Relaxed structures from a DFT study of interstitial N in In2O3 (Ia-3)

They can include metastable forms and reference structures, such as a clean host or a free molecule. Learned potentials proposed many of the starting structures, and made any amorphous part.

A periodic cell (In32NO48, charge -3), relaxed in r2SCAN:
81
Lattice="0 0 -10.1568 0 10.1568 0 10.1568 0 0" pbc="T T T"
In 7.653 2.176 -10.134
In 2.539 2.836 -10.119
In 2.567 7.942 -10.1
In 5.114 10.12 -10.121
In 7.544 7.241 -9.941
O 8.931 8.834 -9.488
O 3.683 1.303 -9.175
O 6.502 3.668 -9.177
O 1.387 6.408 -9.214
O 8.824 5.737 -8.936
O 9.216 1.393 -8.829
O 0.967 3.617 -8.848
O 5.752 6.306 -8.832
O 4.168 8.725 -8.767
O 6.468 0.911 -8.725
O 3.697 4.026 -8.708
O 1.41 9.178 -8.729
In 9.933 7.536 -7.992
In 5.133 2.508 -7.941
In 2.173 5.1 -7.652
In 7.992 9.939 -7.696
N 7.619 7.614 -7.615
In 2.904 10.133 -7.582
In 7.243 5.295 -7.538
In 10.102 2.568 -7.293
In 5.3 7.696 -7.242
O 1.381 1.051 -6.526
O 8.767 4.165 -6.508
O 3.667 6.054 -6.505
O 0.91 6.508 -6.466
O 4.111 1.459 -6.386
O 6.018 3.684 -6.406
O 9.484 8.929 -6.403
O 6.409 9.494 -6.3
O 8.732 1.408 -6.057
O 1.394 3.773 -6.059
O 3.69 8.825 -6.02
O 6.301 6.4 -5.744
In 7.692 7.99 -5.294
In 0.03 0.116 -5.054
In 2.539 2.239 -5.115
In 7.581 2.9 -5.1
In 10.12 5.113 -5.113
In 2.51 7.292 -5.134
In 5.053 0.029 -4.959
In 4.957 5.049 -5.049
O 8.724 6.466 -4.164
O 3.606 3.731 -4.063
O 1.46 8.847 -4.113
O 6.526 1.378 -4.023
O 9.174 3.682 -3.774
O 1.014 1.468 -3.733
O 1.303 6.06 -3.682
O 4.024 6.524 -3.696
O 6.058 8.726 -3.671
O 8.83 9.215 -3.685
O 3.732 1.013 -3.608
O 6.385 4.11 -3.618
In 10.134 7.652 -2.902
In 5.115 2.539 -2.835
In 7.94 5.133 -2.568
In 2.837 5.115 -2.538
In 2.241 10.118 -2.539
In 7.294 10.1 -2.509
In 10.12 2.537 -2.242
In 5.1 7.581 -2.176
O 8.849 0.966 -1.46
O 1.345 4.063 -1.469
O 6.404 6.017 -1.393
O 9.176 6.507 -1.406
O 1.053 8.709 -1.381
O 3.775 9.173 -1.394
O 6.061 1.393 -1.303
O 4.064 3.608 -1.344
O 8.709 3.698 -1.055
O 1.471 1.345 -1.014
O 3.617 6.386 -0.963
O 6.51 8.766 -0.913
In 0.025 5.047 -0.118
In 0.119 0.026 -0.028
In 5.048 4.961 -0.023

A periodic cell (In32NO48, charge -1), relaxed in r2SCAN:
81
Lattice="0 0 -10.1568 0 10.1568 0 10.1568 0 0" pbc="T T T"
In 5.116 0.017 -10.145
In 7.647 2.224 -10.148
In 5.101 5.105 -10.149
O 1.487 6.421 -9.257
O 8.765 8.832 -9.326
O 3.699 1.374 -9.205
O 6.537 3.778 -9.184
O 1.431 9.259 -8.855
O 9.223 1.475 -8.85
O 1.005 3.668 -8.833
O 8.85 6.018 -8.823
O 6.072 6.547 -8.816
O 4.152 8.759 -8.815
O 6.465 0.983 -8.722
O 3.765 4.127 -8.741
In 0.086 7.618 -8.099
In 5.123 2.568 -7.971
In 2.885 0.039 -7.638
In 8.022 0.002 -7.624
In 2.22 5.09 -7.629
In 7.307 5.186 -7.597
In -0.001 2.589 -7.277
In 5.1 7.658 -7.259
N 9.49 8.941 -6.642
O 1.372 1.044 -6.537
O 8.816 4.184 -6.52
O 3.746 6.073 -6.523
O 1.052 6.509 -6.484
O 8.753 7.665 -6.456
O 6.421 9.234 -6.461
O 4.117 1.481 -6.437
O 6.064 3.682 -6.43
O 3.651 8.864 -6.061
O 8.748 1.449 -6.039
O 1.41 3.788 -6.043
O 6.396 6.402 -5.997
In 0.004 0.026 -5.085
In 5.077 0.067 -5.105
In 2.521 2.234 -5.101
In 7.627 2.937 -5.081
In 5.036 5.064 -5.091
In 10.111 5.206 -5.141
In 2.532 7.311 -5.112
In 7.448 7.908 -4.923
O 6.507 1.379 -4.103
O 3.636 3.756 -4.106
O 1.447 8.834 -4.09
O 8.68 6.409 -4.011
O 0.971 1.433 -3.759
O 9.21 3.695 -3.763
O 3.737 1.015 -3.67
O 1.332 6.079 -3.683
O 4.1 6.529 -3.743
O 5.958 8.807 -3.696
O 8.769 9.186 -3.659
O 6.407 4.127 -3.645
In 5.08 2.562 -2.879
In 10.15 7.641 -2.894
In 2.213 0.018 -2.56
In 2.874 5.117 -2.557
In 7.271 0.04 -2.534
In 7.969 5.066 -2.52
In 0.015 2.566 -2.238
In 5.066 7.633 -2.183
O 8.829 1.006 -1.459
O 1.363 4.12 -1.451
O 6.427 6.066 -1.428
O 9.226 6.505 -1.35
O 0.985 8.755 -1.376
O 3.76 9.233 -1.428
O 6.061 1.46 -1.326
O 4.125 3.695 -1.349
O 1.449 1.377 -1.006
O 8.755 3.737 -0.99
O 3.672 6.442 -0.976
O 6.504 8.829 -0.984
In 0.019 0.039 -0.038
In 2.567 2.899 -0.017
In 0.03 5.076 -0.032
In 7.651 7.285 -0.029
In 2.577 8.007 -0.034

A periodic cell (In32NO48, charge +1, atomic moments summing to 1.6 μB), relaxed in r2SCAN:
81
Lattice="0 0 -10.1568 0 10.1568 0 10.1568 0 0" pbc="T T T"
O 3.696 1.406 -9.189
O 6.496 3.773 -9.22
O 1.344 6.537 -9.181
O 8.8 8.774 -9.184
O 9.188 1.425 -8.863
O 6.426 0.992 -8.754
O 0.972 3.711 -8.849
O 3.73 4.16 -8.752
O 8.723 5.949 -8.83
O 6.024 6.55 -8.837
O 4.041 8.784 -8.816
N 1.435 9.517 -8.842
In 5.113 2.613 -7.991
In 9.883 7.364 -7.847
O 1.258 8.917 -7.749
In 7.962 0.02 -7.635
In 2.193 5.117 -7.635
In 7.227 5.084 -7.621
In 3.133 0.169 -7.507
In 0.021 2.568 -7.315
In 5.077 7.656 -7.284
O 1.426 1.029 -6.525
O 8.822 4.14 -6.535
O 3.724 6.101 -6.521
O 6.408 9.232 -6.521
O 4.224 1.555 -6.356
O 6.055 3.699 -6.431
O 0.939 6.465 -6.401
O 9.121 8.72 -6.409
O 8.774 1.362 -6.09
O 1.434 3.758 -6.072
O 6.499 6.457 -6.069
O 3.707 8.873 -6.012
In 0.026 0.017 -5.123
In 2.546 2.253 -5.063
In 7.634 2.905 -5.111
In 0.012 5.062 -5.061
In 5.078 5.12 -5.093
In 2.534 7.312 -5.103
In 7.597 7.984 -5.062
In 5.123 0.044 -5.044
O 6.534 1.382 -4.118
O 3.667 3.782 -4.123
O 8.731 6.435 -4.131
O 1.428 8.845 -4.124
O 0.973 1.445 -3.761
O 9.184 3.667 -3.761
O 4.108 6.544 -3.76
O 3.751 1.011 -3.651
O 6.425 4.143 -3.685
O 1.348 6.079 -3.662
O 6.059 8.759 -3.733
O 8.83 9.223 -3.664
In 5.097 2.585 -2.897
In 10.154 7.64 -2.919
In 2.206 0.038 -2.562
In 7.266 0.032 -2.569
In 2.891 5.099 -2.574
In 7.956 5.103 -2.567
In 0.009 2.578 -2.234
In 5.084 7.639 -2.221
O 8.776 1.039 -1.496
O 1.353 4.133 -1.457
O 6.408 6.072 -1.455
O 6.04 1.451 -1.358
O 4.108 3.678 -1.356
O 9.186 6.54 -1.372
O 3.74 9.204 -1.443
O 0.969 8.758 -1.339
O 1.404 1.361 -0.987
O 8.738 3.766 -1.005
O 3.657 6.423 -0.999
O 6.511 8.851 -0.973
In 10.022 0.036 -0.156
In 0.014 5.106 -0.067
In 2.567 7.932 -0.082
In 5.079 0.035 -0.028
In 7.605 2.247 -0.03
In 2.536 2.909 -0.022
In 5.078 5.101 -0.026
In 7.597 7.284 -0.047

A periodic cell (In32NO48, charge +3), relaxed in r2SCAN:
81
Lattice="0 0 -10.1568 0 10.1568 0 10.1568 0 0" pbc="T T T"
O 3.678 1.335 -9.206
O 6.492 3.736 -9.189
O 8.815 8.78 -9.153
O 1.373 6.57 -9.134
O 9.172 1.442 -8.895
O 4.057 8.663 -8.871
O 0.959 3.724 -8.843
O 8.755 5.964 -8.769
O 6.024 6.507 -8.828
O 6.405 0.962 -8.73
O 3.717 4.104 -8.745
O 1.276 9.433 -8.392
In 5.085 2.581 -7.969
In 9.963 7.408 -7.85
In 3.292 -0.001 -7.616
In 7.953 0.001 -7.619
In 2.213 5.079 -7.619
In 7.199 5.079 -7.619
N 0.54 10.153 -7.612
In 9.961 2.749 -7.39
In 5.085 7.576 -7.269
O 1.278 0.705 -6.82
O 8.756 4.195 -6.47
O 3.717 6.053 -6.492
O 6.405 9.197 -6.508
O 4.059 1.495 -6.366
O 6.024 3.651 -6.409
O 0.96 6.432 -6.395
O 9.173 8.716 -6.345
O 8.815 1.379 -6.085
O 1.373 3.584 -6.106
O 6.492 6.423 -6.048
O 3.683 8.821 -6.027
In 7.601 2.902 -5.072
In 5.086 5.107 -5.063
In 2.53 7.281 -5.063
In 5.097 0.01 -5.033
In 2.593 2.296 -4.975
In 0.01 5.043 -5.034
In 7.575 7.922 -5.031
In 9.977 0.015 -4.879
O 6.519 1.345 -4.125
O 3.679 3.792 -4.09
O 8.74 6.404 -4.104
O 1.377 8.844 -4.106
O 0.99 1.433 -3.809
O 9.189 3.633 -3.748
O 6.423 4.122 -3.656
O 4.1 6.528 -3.743
O 6.03 8.731 -3.733
O 3.747 0.999 -3.634
O 1.35 6.045 -3.648
O 8.762 9.129 -3.55
In 5.107 2.573 -2.873
In 0.006 7.58 -2.872
In 2.222 0.001 -2.54
In 7.205 0 -2.54
In 2.897 5.079 -2.541
In 7.959 5.079 -2.541
In 0.006 2.579 -2.21
In 5.107 7.586 -2.209
O 8.761 1.031 -1.531
O 1.35 4.114 -1.433
O 6.423 6.037 -1.425
O 3.747 9.158 -1.447
O 6.028 1.425 -1.348
O 4.1 3.63 -1.337
O 9.189 6.526 -1.334
O 0.989 8.726 -1.27
O 1.379 1.314 -0.974
O 8.74 3.754 -0.979
O 3.679 6.365 -0.992
O 6.518 8.812 -0.953
In 9.977 10.146 -0.2
In 7.573 2.238 -0.051
In 2.592 7.862 -0.106
In 2.53 2.877 -0.018
In 5.087 5.05 -0.018
In 0.009 5.114 -0.048
In 7.602 7.255 -0.01
In 5.094 10.148 -0.046

A periodic cell (In32NO48, charge -2, atomic moments summing to 0.8 μB), relaxed in r2SCAN:
81
Lattice="0 0 -10.1568 0 10.1568 0 10.1568 0 0" pbc="T T T"
In 7.65 2.179 -10.126
In 2.53 2.845 -10.125
In 2.565 7.943 -10.115
In 5.108 10.133 -10.124
In 7.549 7.235 -10.041
O 8.905 8.797 -9.421
O 3.677 1.313 -9.175
O 6.514 3.689 -9.171
O 1.405 6.41 -9.202
O 8.83 5.864 -8.904
O 5.794 6.336 -8.872
O 9.211 1.376 -8.819
O 0.951 3.631 -8.842
O 4.149 8.73 -8.781
O 6.46 0.915 -8.712
O 3.702 4.037 -8.716
O 1.391 9.173 -8.719
In 10.03 7.58 -7.968
In 5.126 2.519 -7.945
In 7.991 9.966 -7.67
In 2.18 5.088 -7.644
In 7.244 5.267 -7.564
N 7.618 7.616 -7.617
In 2.897 10.145 -7.589
In 10.108 2.557 -7.29
In 5.205 7.653 -7.265
O 1.375 1.039 -6.518
O 8.774 4.161 -6.522
O 3.687 6.06 -6.515
O 0.929 6.503 -6.453
O 4.127 1.445 -6.392
O 6.024 3.7 -6.415
O 9.44 8.898 -6.362
O 6.404 9.368 -6.331
O 8.72 1.388 -6.063
O 1.4 3.763 -6.059
O 3.672 8.823 -6.032
O 6.329 6.436 -5.813
In 7.686 7.997 -5.193
In 2.547 2.231 -5.109
In 7.585 2.897 -5.108
In 4.989 5.068 -5.054
In 10.126 5.1 -5.109
In 2.513 7.29 -5.119
In 5.059 0.01 -4.988
In 0.033 0.107 -5.042
O 8.728 6.452 -4.153
O 6.519 1.364 -4.053
O 3.622 3.735 -4.08
O 1.458 8.843 -4.1
O 9.173 3.669 -3.769
O 1.012 1.469 -3.725
O 1.308 6.054 -3.679
O 4.041 6.52 -3.713
O 6.066 8.726 -3.677
O 8.833 9.215 -3.654
O 3.736 0.999 -3.622
O 6.393 4.109 -3.637
In 5.108 2.535 -2.854
In 10.148 7.644 -2.894
In 7.947 5.111 -2.568
In 2.843 5.101 -2.545
In 2.235 10.132 -2.532
In 7.287 10.122 -2.509
In 10.126 2.54 -2.223
In 5.086 7.589 -2.184
O 1.341 4.077 -1.455
O 8.841 0.967 -1.44
O 4.066 3.607 -1.352
O 6.401 6.018 -1.423
O 9.169 6.506 -1.4
O 1.037 8.713 -1.364
O 3.77 9.178 -1.398
O 6.061 1.407 -1.308
O 1.455 1.341 -0.997
O 8.716 3.712 -1.024
O 3.62 6.39 -0.977
O 6.506 8.781 -0.924
In 0.018 5.066 -0.089
In 0.088 0.008 -0.024
In 5.045 4.969 -0.035

A periodic cell (In32NO48, atomic moments summing to 0.8 μB), relaxed in r2SCAN:
81
Lattice="0 0 -10.1568 0 10.1568 0 10.1568 0 0" pbc="T T T"
O 3.76 1.444 -9.235
O 6.5 3.773 -9.224
O 1.364 6.501 -9.205
O 8.739 8.777 -9.178
O 9.185 1.437 -8.836
O 0.974 3.693 -8.85
O 3.729 4.173 -8.751
O 8.742 5.955 -8.819
O 6.038 6.534 -8.829
O 4.126 8.766 -8.84
N 1.502 9.593 -8.836
O 6.443 0.993 -8.747
In 5.112 2.607 -7.998
In 9.912 7.41 -7.866
O 1.23 8.863 -7.745
In 7.963 0.013 -7.626
In 3.063 0.153 -7.576
In 2.182 5.121 -7.642
In 7.237 5.082 -7.623
In 0.024 2.557 -7.303
In 5.08 7.662 -7.287
O 1.399 1.048 -6.487
O 8.816 4.131 -6.526
O 3.722 6.1 -6.528
O 6.404 9.233 -6.512
O 4.187 1.534 -6.391
O 6.048 3.695 -6.432
O 0.924 6.447 -6.4
O 9.092 8.711 -6.386
O 8.755 1.358 -6.073
O 1.435 3.766 -6.068
O 6.494 6.451 -6.064
O 3.703 8.879 -6.034
In 0.028 0.001 -5.141
In 5.102 0.047 -5.064
In 2.538 2.247 -5.067
In 7.627 2.901 -5.107
In 0.007 5.059 -5.059
In 5.066 5.12 -5.095
In 2.519 7.325 -5.139
In 7.583 7.984 -5.053
O 6.522 1.38 -4.118
O 3.66 3.782 -4.121
O 8.72 6.429 -4.123
O 1.427 8.841 -4.143
O 0.962 1.438 -3.756
O 9.18 3.659 -3.75
O 4.099 6.554 -3.767
O 3.746 1.015 -3.656
O 6.42 4.144 -3.685
O 1.344 6.079 -3.671
O 6.048 8.771 -3.732
O 8.827 9.22 -3.662
In 5.09 2.583 -2.893
In 10.153 7.637 -2.922
In 2.196 0.03 -2.566
In 7.283 0.035 -2.561
In 2.886 5.12 -2.568
In 7.953 5.096 -2.559
In 0.009 2.555 -2.218
In 5.065 7.654 -2.217
O 1.352 4.135 -1.462
O 6.399 6.074 -1.458
O 8.809 0.998 -1.448
O 6.065 1.461 -1.363
O 4.113 3.699 -1.364
O 9.178 6.53 -1.371
O 0.977 8.738 -1.383
O 3.743 9.226 -1.445
O 1.428 1.372 -1.002
O 8.74 3.756 -1.002
O 3.643 6.453 -0.988
O 6.512 8.846 -0.99
In 10.097 0.002 -0.077
In 0.02 5.104 -0.062
In 5.098 0.037 -0.029
In 7.627 2.231 -0.012
In 2.547 2.907 -0.027
In 5.068 5.116 -0.019
In 7.594 7.284 -0.043
In 2.548 7.99 -0.035

A periodic cell (In32NO48, charge +2, atomic moments summing to 0.8 μB), relaxed in r2SCAN:
81
Lattice="0 0 -10.1568 0 10.1568 0 10.1568 0 0" pbc="T T T"
O 3.677 1.34 -9.209
O 6.485 3.747 -9.19
O 8.799 8.803 -9.163
O 1.384 6.54 -9.149
O 9.097 1.509 -8.907
O 4.065 8.67 -8.866
O 0.966 3.71 -8.839
O 8.777 5.998 -8.752
O 6.035 6.512 -8.823
O 6.385 0.956 -8.726
O 3.72 4.111 -8.741
O 1.307 9.368 -8.415
In 5.084 2.571 -7.969
In 10.019 7.484 -7.865
N 0.504 0.009 -7.628
In 7.955 0.002 -7.619
In 2.203 5.078 -7.618
In 7.227 5.079 -7.619
In 3.219 10.155 -7.616
In 10.017 2.674 -7.373
In 5.086 7.584 -7.267
O 1.306 0.779 -6.813
O 8.777 4.16 -6.485
O 3.721 6.045 -6.495
O 6.389 9.201 -6.51
O 4.067 1.485 -6.369
O 6.035 3.645 -6.414
O 0.966 6.446 -6.398
O 9.105 8.655 -6.333
O 8.8 1.356 -6.075
O 1.385 3.615 -6.088
O 6.487 6.41 -6.045
O 3.682 8.814 -6.025
In 7.612 2.888 -5.078
In 5.083 5.091 -5.071
In 2.535 7.273 -5.065
In 5.093 0.007 -5.041
In 2.577 2.27 -4.996
In 0.001 5.053 -5.048
In 7.566 7.916 -5.029
In 10.029 10.121 -4.968
O 6.515 1.344 -4.122
O 3.669 3.777 -4.093
O 8.733 6.399 -4.092
O 1.394 8.824 -4.098
O 0.978 1.414 -3.818
O 9.189 3.634 -3.753
O 6.423 4.114 -3.658
O 4.107 6.515 -3.74
O 6.031 8.734 -3.726
O 3.74 0.991 -3.636
O 1.344 6.045 -3.647
O 8.781 9.14 -3.573
In 5.099 2.564 -2.877
In 0 7.593 -2.861
In 2.205 0.001 -2.539
In 7.235 0 -2.54
In 2.889 5.079 -2.54
In 7.957 5.079 -2.541
In 0 2.565 -2.219
In 5.099 7.593 -2.203
O 8.78 1.018 -1.509
O 6.029 1.422 -1.354
O 1.345 4.112 -1.433
O 6.423 6.044 -1.423
O 3.739 9.166 -1.443
O 4.106 3.642 -1.339
O 9.19 6.524 -1.328
O 0.976 8.745 -1.261
O 1.392 1.333 -0.979
O 8.733 3.76 -0.99
O 3.669 6.381 -0.988
O 6.515 8.813 -0.957
In 10.025 0.039 -0.111
In 7.562 2.244 -0.055
In 2.576 7.887 -0.085
In 2.535 2.884 -0.014
In 0 5.104 -0.032
In 5.082 5.067 -0.009
In 7.612 7.269 -0.002
In 5.092 10.149 -0.037

A periodic cell (In32NO48, charge +2, atomic moments summing to 0.8 μB), relaxed in r2SCAN:
81
Lattice="0 0 -10.1568 0 10.1568 0 10.1568 0 0" pbc="T T T"
In 2.575 7.958 -10.151
In 0.047 0.022 -10.126
In 2.636 2.774 -10.057
In 5.153 5.06 -10.087
In 10.106 5.097 -10.104
In 7.647 7.28 -10.134
In 5.134 10.117 -10.142
O 3.717 1.272 -9.16
O 6.56 3.714 -9.192
O 1.448 6.394 -9.182
O 8.789 8.804 -9.187
O 1.026 3.654 -8.935
O 9.227 1.425 -8.841
O 6.1 6.498 -8.801
O 4.147 8.701 -8.814
O 6.47 0.947 -8.742
O 3.786 4.067 -8.696
O 8.848 6.058 -8.689
O 1.385 9.172 -8.722
In 5.145 2.488 -7.948
In 0.047 7.611 -7.936
In 2.241 5.066 -7.614
In 7.289 5.071 -7.624
In 2.931 10.127 -7.604
In 7.995 10.124 -7.632
In 0.035 2.497 -7.32
In 5.131 7.617 -7.275
O 8.804 4.023 -6.602
O 1.382 0.962 -6.53
O 3.763 6.056 -6.507
O 6.454 9.175 -6.504
O 4.143 1.419 -6.409
O 6.059 3.647 -6.436
O 9.228 8.696 -6.421
O 1.001 6.454 -6.309
O 8.762 1.3 -6.088
O 1.418 3.721 -6.088
O 3.699 8.821 -6.051
O 6.554 6.401 -6.041
In 10.023 4.982 -5.192
In 2.565 2.193 -5.096
In 7.571 2.798 -5.146
In 5.119 5.07 -5.121
In 2.598 7.322 -5.111
In 7.649 7.955 -5.091
In 0.04 10.133 -5.129
In 5.109 10.14 -5.082
O 6.502 1.314 -4.114
O 3.676 3.751 -4.11
O 8.835 6.434 -4.099
O 1.422 8.751 -4.094
O 0.995 1.378 -3.777
O 9.052 3.538 -3.814
O 4.161 6.554 -3.778
O 3.752 0.968 -3.665
O 6.082 8.716 -3.741
O 8.807 9.246 -3.691
O 6.38 4.107 -3.646
N 0.807 5.09 -3.076
O 1.532 6.232 -3.087
In 5.106 2.491 -2.89
In 10.053 7.786 -2.798
In 7.971 5.052 -2.569
In 2.237 0.007 -2.547
In 7.265 -0.001 -2.545
In 3.327 5.095 -2.484
In 10.046 2.402 -2.314
In 5.148 7.647 -2.178
O 1.239 4.306 -2.047
O 8.818 0.907 -1.411
O 6.45 6.016 -1.423
O 3.764 9.182 -1.421
O 6.067 1.419 -1.336
O 4.105 3.579 -1.266
O 9.204 6.499 -1.329
O 1.003 8.807 -1.316
O 1.426 1.478 -1.019
O 8.842 3.712 -1.006
O 6.554 8.807 -0.966
O 3.772 6.422 -0.897
In 7.655 2.181 -0.009

A periodic cell (In32NO48, charge +2, atomic moments summing to 0.8 μB), relaxed in r2SCAN:
81
Lattice="0 0 -10.1568 0 10.1568 0 10.1568 0 0" pbc="T T T"
In 2.541 2.891 -10.15
In 5.197 0.067 -10.059
In 7.683 2.249 -10.076
In 5.071 5.145 -10.122
In 10.141 5.063 -10.13
In 10.144 10.155 -10.105
In 2.478 7.882 -10.04
O 3.677 1.359 -9.186
O 6.498 3.781 -9.171
O 1.396 6.372 -9.151
O 8.715 8.817 -9.199
O 4.091 8.761 -8.929
O 9.207 1.418 -8.787
O 0.965 3.628 -8.807
O 6.039 6.541 -8.821
O 3.724 4.143 -8.734
O 8.793 6.048 -8.733
O 1.319 9.164 -8.7
O 6.445 1.032 -8.639
In 5.067 2.593 -7.952
In 10.112 7.585 -7.937
In 2.863 0.021 -7.636
In 2.172 5.057 -7.598
In 7.268 5.094 -7.6
In 7.982 10.151 -7.618
In 10.139 2.552 -7.255
In 5.046 7.591 -7.301
O 6.438 9.129 -6.588
O 1.327 0.971 -6.502
O 8.809 4.111 -6.497
O 3.716 6.027 -6.5
O 4.093 1.438 -6.396
O 6.038 3.651 -6.404
O 0.953 6.498 -6.411
O 9.164 8.72 -6.422
O 3.658 8.809 -6.119
O 8.697 1.34 -6.032
O 1.414 3.749 -6.033
O 6.469 6.411 -6.046
In 5.195 10.152 -5.247
In 2.509 2.219 -5.122
In 7.61 2.897 -5.077
In 5.055 5.044 -5.096
In 10.142 5.079 -5.077
In 2.529 7.28 -5.101
In 7.616 7.93 -5.097
In 10.107 10.149 -5.123
O 6.413 1.383 -4.087
O 8.716 6.408 -4.112
O 1.315 8.763 -4.144
O 3.7 3.582 -4.029
O 3.545 0.435 -3.804
O 0.952 1.465 -3.773
O 4.103 6.466 -3.76
O 6.059 8.77 -3.784
O 9.181 3.653 -3.73
O 6.454 4.178 -3.665
O 1.349 6.03 -3.661
O 8.81 9.19 -3.636
In 10.12 7.554 -2.894
In 5.261 2.707 -2.72
N 4.172 0.667 -2.622
In 1.765 10.1 -2.554
In 7.292 0.038 -2.534
In 2.874 5.087 -2.54
In 7.989 5.087 -2.524
In 5.184 7.558 -2.297
In 10.145 2.578 -2.182
O 3.896 9.78 -1.784
O 8.873 0.954 -1.422
O 1.355 4.115 -1.406
O 6.433 6.041 -1.421
O 4.117 3.762 -1.298
O 9.187 6.507 -1.323
O 1.008 8.637 -1.279
O 6.193 1.497 -1.242
O 1.407 1.327 -0.959
O 8.742 3.75 -0.957
O 3.682 6.616 -1.032
O 6.427 8.825 -0.996
In 7.608 7.286 -0.002

A periodic cell (In32NO48, charge +1, atomic moments summing to 1.6 μB), relaxed in r2SCAN:
81
Lattice="0 0 -10.1568 0 10.1568 0 10.1568 0 0" pbc="T T T"
In 2.544 7.955 -10.15
In 2.537 2.852 -10.141
In 0.169 5.221 -10.146
In 5.018 10.085 -10.135
In 10.149 10.137 -10.146
In 7.47 1.92 -10.031
O 3.624 1.305 -9.171
O 6.504 3.636 -9.155
O 8.726 8.787 -9.185
O 1.495 6.449 -9.117
O 9.149 1.365 -8.783
O 0.971 3.661 -8.815
O 8.851 6.024 -8.755
O 6.067 6.442 -8.819
O 4.091 8.681 -8.797
O 3.74 4.082 -8.73
O 1.328 9.18 -8.731
O 6.326 0.836 -8.631
In 5.036 2.506 -7.926
In 0.007 7.611 -7.927
In 2.211 5.04 -7.588
In 7.299 5.036 -7.614
In 2.87 10.116 -7.596
In 7.96 10.103 -7.569
In 10.148 2.522 -7.28
In 5.085 7.577 -7.276
O 1.326 0.948 -6.509
O 8.823 4.084 -6.461
O 3.737 6.027 -6.508
O 6.404 9.154 -6.482
O 4.095 1.386 -6.398
O 6.049 3.62 -6.428
O 0.975 6.472 -6.406
O 9.189 8.713 -6.405
O 8.727 1.324 -6.025
O 1.424 3.7 -6.039
O 6.511 6.386 -6.046
O 3.657 8.784 -6.039
In 2.545 2.16 -5.082
In 7.606 2.854 -5.066
In 0.035 5.041 -5.065
In 5.042 5.04 -5.119
In 2.541 7.254 -5.075
In 7.594 7.973 -5.093
In 5.065 10.129 -5.061
In 10.155 10.132 -5.082
O 8.783 6.468 -4.207
O 6.494 1.325 -4.082
O 3.635 3.706 -4.104
O 1.424 8.799 -4.109
O 0.974 1.391 -3.759
O 6.374 4.106 -3.715
O 4.108 6.476 -3.745
O 6.042 8.707 -3.725
O 3.73 0.943 -3.64
O 9.156 3.692 -3.631
O 1.344 6.026 -3.637
O 8.811 9.18 -3.634
In 5.071 2.515 -2.872
In 0.014 7.61 -2.895
In 7.827 5.288 -2.78
In 2.895 5.054 -2.544
In 2.194 10.122 -2.544
In 7.259 10.129 -2.53
In 0.063 2.484 -2.241
In 5.039 7.612 -2.198
O 6.382 6.085 -1.452
O 8.786 1.02 -1.406
O 1.317 4.089 -1.426
O 9.17 6.411 -1.392
O 3.708 9.151 -1.423
O 5.973 1.333 -1.319
O 4.104 3.625 -1.334
O 0.942 8.702 -1.329
N 7.812 3.795 -1.153
O 1.418 1.313 -0.975
O 3.633 6.383 -0.96
O 6.498 8.798 -0.949
O 8.947 3.606 -0.567
In 5.09 5.036 -0.002
In 7.614 7.247 0.001

A periodic cell (In32NO48, atomic moments summing to 0.7 μB), relaxed in r2SCAN:
81
Lattice="0 0 -10.1568 0 10.1568 0 10.1568 0 0" pbc="T T T"
In 2.533 2.843 -10.155
In 5.074 10.15 -10.154
O 3.697 1.355 -9.154
O 6.498 3.735 -9.197
O 1.408 6.446 -9.217
O 8.747 8.777 -9.2
O 1.509 9.612 -9.078
O 9.18 1.4 -8.852
O 0.966 3.659 -8.836
O 8.777 5.973 -8.772
O 6.044 6.491 -8.816
O 4.108 8.719 -8.816
O 6.428 0.963 -8.738
O 3.73 4.108 -8.739
In 5.096 2.552 -7.968
In 10 7.455 -7.873
N 1.387 8.895 -7.883
In 2.191 5.077 -7.633
In 7.256 5.053 -7.611
In 7.964 10.142 -7.628
In 3.057 0.037 -7.491
In 0.018 2.52 -7.304
In 5.092 7.612 -7.269
O 1.383 1.011 -6.5
O 8.821 4.09 -6.518
O 3.736 6.041 -6.517
O 6.418 9.197 -6.509
O 4.185 1.47 -6.36
O 6.053 3.651 -6.419
O 0.95 6.419 -6.39
O 9.109 8.697 -6.383
O 8.749 1.328 -6.073
O 1.437 3.726 -6.06
O 6.506 6.408 -6.048
O 3.767 8.79 -5.95
In 2.54 2.207 -5.062
In 7.628 2.866 -5.094
In 0.011 5.031 -5.064
In 5.076 5.072 -5.082
In 2.538 7.265 -5.106
In 7.6 7.948 -5.056
In 0.018 10.133 -5.122
In 5.124 0.004 -5.036
O 6.527 1.342 -4.096
O 3.661 3.736 -4.106
O 8.727 6.393 -4.119
O 1.427 8.802 -4.142
O 0.964 1.407 -3.757
O 9.183 3.635 -3.747
O 6.423 4.1 -3.665
O 1.35 6.033 -3.655
O 4.112 6.493 -3.743
O 6.067 8.717 -3.716
O 3.746 0.973 -3.64
O 8.829 9.184 -3.644
In 5.086 2.54 -2.877
In -0.001 7.594 -2.919
In 2.195 10.145 -2.562
In 2.891 5.066 -2.548
In 7.957 5.065 -2.549
In 7.267 10.143 -2.546
In 0.015 2.544 -2.222
In 5.08 7.603 -2.203
O 8.777 1.008 -1.486
O 1.354 4.098 -1.439
O 6.41 6.029 -1.433
O 9.18 6.498 -1.358
O 0.963 8.699 -1.381
O 3.743 9.178 -1.44
O 6.038 1.411 -1.339
O 4.106 3.637 -1.336
O 1.406 1.336 -1.012
O 8.739 3.734 -0.983
O 3.664 6.401 -0.983
O 6.505 8.806 -0.964
In 2.562 7.939 -0.05
In 10.031 10.138 -0.145
In 7.607 2.207 -0.01
In 0.018 5.076 -0.04
In 5.07 5.065 -0.001
In 7.603 7.247 -0.019
